Relaxed structures: KTaO3

In KTaO3, every K atom was replaced by Li, Na or Cs. Each began in the structure of KTaO3, and the atoms and the lattice relaxed within its symmetry.

CsTaO3 (Cmmm), unstable to distortion according to a learned potential, relaxed in PBEsol:
{"group": "Cmmm", "cell": {"a": 6.114, "b": 11.985, "c": 3.993}, "sites": [["Cs", "4i", 0, 0.1295, 0], ["O", "4f", 0.25, 0.25, 0.5], ["O", "4h", 0.2024, 0.5, 0.5], ["O", "4i", 0, 0.3641, 0], ["Ta", "4j", 0, 0.3692, 0.5]]}

CsTaO3 (Cmmm), unstable to distortion according to a learned potential, relaxed in r2SCAN:
{"group": "Cmmm", "cell": {"a": 6.166, "b": 12.044, "c": 4.0}, "sites": [["Cs", "4i", 0, 0.1293, 0], ["O", "4f", 0.25, 0.25, 0.5], ["O", "4h", 0.1997, 0.5, 0.5], ["O", "4i", 0, 0.3643, 0], ["Ta", "4j", 0, 0.3692, 0.5]]}
